Relaxed structures: Ge7Si5C2

In Ge7Si5C2, one Ge atom in 21 (site 7 of 7) was replaced by Ga or Sn. All runs used one cell of 42 atoms, in which the atoms and the lattice relaxed.

Ge7Si5C2 (R3m), relaxed in HSE06:
{"group": "R3m", "cell": {"a": 3.733, "c": 64.803}, "sites": [["C", "3a", 0, 0, 0.7149], ["C", "3a", 0, 0, 0.8581], ["Ge", "3a", 0, 0, 0.0033], ["Ge", "3a", 0, 0, 0.1446], ["Ge", "3a", 0, 0, 0.1824], ["Ge", "3a", 0, 0, 0.3219], ["Ge", "3a", 0, 0, 0.4632], ["Ge", "3a", 0, 0, 0.746], ["Ge", "3a", 0, 0, 0.889], ["Si", "3a", 0, 0, 0.04], ["Si", "3a", 0, 0, 0.2851], ["Si", "3a", 0, 0, 0.4265], ["Si", "3a", 0, 0, 0.5695], ["Si", "3a", 0, 0, 0.6056]]}

Ga substituting for Ge (site 7 of 7) in Ge7Si5C2 (R3m), 1 in 21, relaxed in r2SCAN:
42
Lattice="-5.5866 -3.2254 0 5.5866 -3.2254 0 1.8623 1.0752 21.6756" pbc="T T T"
Ge -1.871 -3.23 0.214
Ge 1.87 -3.23 0.214
Ge 5.587 -3.216 0.214
Si -1.831 -3.208 2.594
Si 1.832 -3.208 2.594
Si 0 -0.035 2.594
C 0 -2.15 3.062
C -3.724 -2.15 3.15
C 3.724 -2.15 3.151
Ga 0 -2.15 5.089
Ge -3.724 -2.15 5.169
Ge 3.724 -2.15 5.169
Si 0 -4.279 6.075
Si -1.843 -1.086 6.075
Si 1.843 -1.086 6.075
Ge 0 -4.309 8.438
Ge 3.717 -4.296 8.438
Ge 1.87 -1.071 8.438
Ge -1.856 -3.222 9.414
Ge 1.856 -3.222 9.414
Ge 0 -0.007 9.414
Ge -1.86 -3.224 11.86
Ge 1.86 -3.224 11.86
Ge 0 -0.002 11.86
C 0 -2.151 12.462
C 3.725 -2.151 12.458
C -3.724 -2.15 12.458
Ge 0 -2.151 14.462
Ge 3.725 -2.151 14.459
Ge -3.724 -2.15 14.458
Si 0 -4.301 15.363
Si -1.863 -1.075 15.363
Si 1.863 -1.075 15.359
Si 0 -4.301 17.707
Si -1.862 -1.075 17.707
Si 1.863 -1.075 17.701
Si -1.864 -3.226 18.541
Si 1.862 -3.223 18.541
Si 0.002 -0.001 18.541
Ge -1.868 -3.229 20.925
Ge 1.862 -3.218 20.925
Ge 0.006 -0.004 20.925

Ga substituting for Ge (site 7 of 7) in Ge7Si5C2 (R3m), 1 in 21, relaxed in PBEsol:
42
Lattice="-5.5655 -3.2132 0 5.5655 -3.2133 0 1.8553 1.0711 21.704" pbc="T T T"
Ge -1.866 -3.219 0.232
Ge 1.866 -3.219 0.231
Ge 5.565 -3.201 0.231
Si -1.829 -3.198 2.613
Si 1.828 -3.198 2.613
Si 0 -0.031 2.613
C -3.71 -2.142 3.149
C 0 -2.142 3.052
C 3.71 -2.142 3.149
Ga 0 -2.142 5.073
Ge -3.71 -2.142 5.167
Ge 3.71 -2.142 5.167
Si 0 -4.255 6.08
Si -1.83 -1.086 6.08
Si 1.83 -1.086 6.079
Ge 0 -4.295 8.441
Ge 3.702 -4.279 8.441
Ge 1.864 -1.066 8.441
Ge -1.848 -3.209 9.443
Ge 1.848 -3.209 9.443
Ge 0 -0.009 9.443
Ge -1.853 -3.212 11.891
Ge 1.853 -3.212 11.891
Ge 0 -0.002 11.891
C 1.855 -5.354 12.468
C -0.001 -2.143 12.473
C 3.711 -2.143 12.468
Ge 1.855 -5.354 14.465
Ge -0.001 -2.143 14.468
Ge 3.711 -2.143 14.465
Si 0 -4.285 15.385
Si 3.71 -4.284 15.385
Si 1.856 -1.071 15.379
Si 0 -4.285 17.724
Si -1.856 -1.071 17.724
Si 1.856 -1.071 17.715
Si -1.857 -3.215 18.566
Si 1.855 -3.21 18.566
Si 0.003 -0.002 18.566
Ge -1.863 -3.218 20.947
Ge 1.855 -3.204 20.947
Ge 0.008 -0.005 20.947

Ga substituting for Ge (site 7 of 7) in Ge7Si5C2 (R3m), 1 in 21, relaxed in HSE06:
42
Lattice="-5.5767 -3.2197 0 5.5767 -3.2197 0 1.859 1.0733 21.7033" pbc="T T T"
Ge -1.868 -3.225 0.216
Ge 1.868 -3.225 0.216
Ge 5.577 -3.209 0.216
Si -1.83 -3.203 2.598
Si 1.83 -3.203 2.598
Si 0 -0.033 2.598
C 0 -2.146 3.059
C -3.718 -2.146 3.154
C 3.718 -2.146 3.154
Ga 0 -2.146 5.083
Ge -3.718 -2.146 5.168
Ge 3.718 -2.146 5.168
Si 0 -4.273 6.086
Si -1.841 -1.083 6.086
Si 1.841 -1.083 6.086
Ge 0 -4.303 8.449
Ge 3.709 -4.288 8.449
Ge 1.867 -1.068 8.449
Ge -1.852 -3.216 9.436
Ge 1.852 -3.216 9.435
Ge 0 -0.008 9.435
Ge -1.857 -3.218 11.885
Ge 1.857 -3.219 11.885
Ge 0 -0.002 11.885
C -3.718 -2.146 12.476
C 0 -2.147 12.48
C 3.718 -2.147 12.476
Ge 1.859 -5.365 14.475
Ge -0.001 -2.147 14.478
Ge 3.718 -2.147 14.475
Si 0 -4.294 15.384
Si 3.717 -4.293 15.384
Si 1.86 -1.073 15.38
Si 0 -4.293 17.726
Si -1.859 -1.073 17.726
Si 1.859 -1.073 17.719
Si -1.861 -3.221 18.561
Si 1.859 -3.217 18.561
Si 0.002 -0.001 18.561
Ge -1.865 -3.223 20.946
Ge 1.859 -3.212 20.946
Ge 0.007 -0.004 20.946

Sn substituting for Ge (site 7 of 7) in Ge7Si5C2 (R3m), 1 in 21, relaxed in r2SCAN:
42
Lattice="-5.6347 -3.2532 0 5.6347 -3.2532 0 1.8782 1.0844 21.6675" pbc="T T T"
Ge -1.887 -3.259 0.169
Ge 1.887 -3.259 0.168
Ge 5.635 -3.243 0.168
Si -1.86 -3.243 2.545
Si 1.861 -3.243 2.545
Si 0 -0.02 2.545
C 0 -2.169 2.989
C -3.756 -2.168 3.116
C 3.757 -2.169 3.116
Ge -3.756 -2.169 5.136
Ge 3.757 -2.169 5.136
Sn 0 -2.169 5.194
Si 0 -4.476 6.118
Si 3.636 -4.268 6.118
Si 1.999 -1.015 6.118
Ge 0 -4.358 8.492
Ge 3.739 -4.328 8.492
Ge 1.895 -1.074 8.491
Ge -1.868 -3.247 9.432
Ge 1.867 -3.247 9.432
Ge 0 -0.013 9.432
Ge -1.87 -3.248 11.881
Ge 1.87 -3.249 11.881
Ge 0 -0.009 11.881
C 1.878 -5.421 12.459
C -0.001 -2.169 12.472
C 3.757 -2.169 12.459
Ge 1.878 -5.421 14.462
Ge -0.001 -2.169 14.473
Ge 3.757 -2.169 14.462
Si 1.88 -1.083 15.347
Si 0 -4.339 15.351
Si 3.755 -4.337 15.351
Si 0 -4.339 17.697
Si 3.756 -4.337 17.697
Si 1.879 -1.084 17.69
Si -1.88 -3.254 18.514
Si 1.878 -3.25 18.514
Si 0.002 -0.002 18.514
Ge -1.885 -3.257 20.902
Ge 1.878 -3.246 20.902
Ge 0.006 -0.004 20.902

Sn substituting for Ge (site 7 of 7) in Ge7Si5C2 (R3m), 1 in 21, relaxed in PBEsol:
42
Lattice="-5.613 -3.2407 0.0001 5.6132 -3.2409 0 1.8708 1.0801 21.6914" pbc="T T T"
Ge -1.881 -3.247 0.187
Ge 1.881 -3.246 0.185
Ge 5.613 -3.229 0.185
Si -1.858 -3.233 2.565
Si 1.856 -3.229 2.564
Si 0.002 -0.019 2.564
C 0.001 -2.16 2.985
C -3.742 -2.163 3.102
C 3.74 -2.159 3.102
Ge -3.742 -2.161 5.114
Ge 3.742 -2.16 5.114
Sn 0 -2.16 5.186
Si 0 -4.465 6.125
Si 3.617 -4.249 6.125
Si 1.996 -1.008 6.126
Ge 0 -4.343 8.493
Ge 3.724 -4.31 8.493
Ge 1.89 -1.07 8.494
Ge -1.858 -3.233 9.459
Ge 1.859 -3.234 9.459
Ge 0 -0.014 9.459
Ge -1.862 -3.236 11.913
Ge 1.862 -3.236 11.913
Ge 0 -0.01 11.913
C 1.871 -5.401 12.467
C -0.001 -2.161 12.482
C 3.743 -2.161 12.467
Ge 1.871 -5.401 14.466
Ge -0.001 -2.161 14.479
Ge 3.743 -2.161 14.466
Si 0 -4.323 15.37
Si 3.74 -4.32 15.37
Si 1.873 -1.079 15.365
Si 0 -4.323 17.711
Si 3.741 -4.321 17.711
Si 1.872 -1.08 17.703
Si -1.873 -3.242 18.535
Si 1.87 -3.238 18.536
Si 0.002 -0.002 18.536
Ge -1.878 -3.245 20.919
Ge 1.87 -3.232 20.92
Ge 0.007 -0.005 20.92

Sn substituting for Ge (site 7 of 7) in Ge7Si5C2 (R3m), 1 in 21, relaxed in HSE06:
42
Lattice="-5.625 -3.2476 -0.0001 5.6251 -3.2477 0 1.8751 1.0826 21.6818" pbc="T T T"
Ge -1.884 -3.253 0.173
Ge 1.884 -3.253 0.172
Ge 5.625 -3.238 0.172
Si -1.86 -3.239 2.551
Si 1.859 -3.238 2.551
Si 0.001 -0.018 2.551
C 0 -2.165 2.998
C -3.75 -2.166 3.12
C 3.75 -2.165 3.12
Ge -3.75 -2.165 5.136
Ge 3.75 -2.165 5.136
Sn 0 -2.165 5.196
Si 0 -4.466 6.118
Si 3.632 -4.262 6.118
Si 1.993 -1.014 6.118
Ge 0 -4.35 8.494
Ge 3.733 -4.32 8.494
Ge 1.892 -1.073 8.494
Ge -1.864 -3.241 9.437
Ge 1.865 -3.241 9.437
Ge 0 -0.012 9.437
Ge -1.867 -3.243 11.888
Ge 1.867 -3.243 11.888
Ge 0 -0.009 11.888
C 1.875 -5.412 12.469
C 0 -2.165 12.482
C 3.751 -2.165 12.469
Ge 1.875 -5.412 14.47
Ge 0 -2.165 14.481
Ge 3.751 -2.165 14.47
Si 0 -4.332 15.364
Si 3.749 -4.329 15.364
Si 1.877 -1.082 15.36
Si 0 -4.331 17.708
Si 3.749 -4.33 17.708
Si 1.876 -1.082 17.702
Si -1.876 -3.248 18.526
Si 1.875 -3.245 18.526
Si 0.002 -0.002 18.526
Ge -1.881 -3.251 20.915
Ge 1.875 -3.24 20.915
Ge 0.006 -0.004 20.915
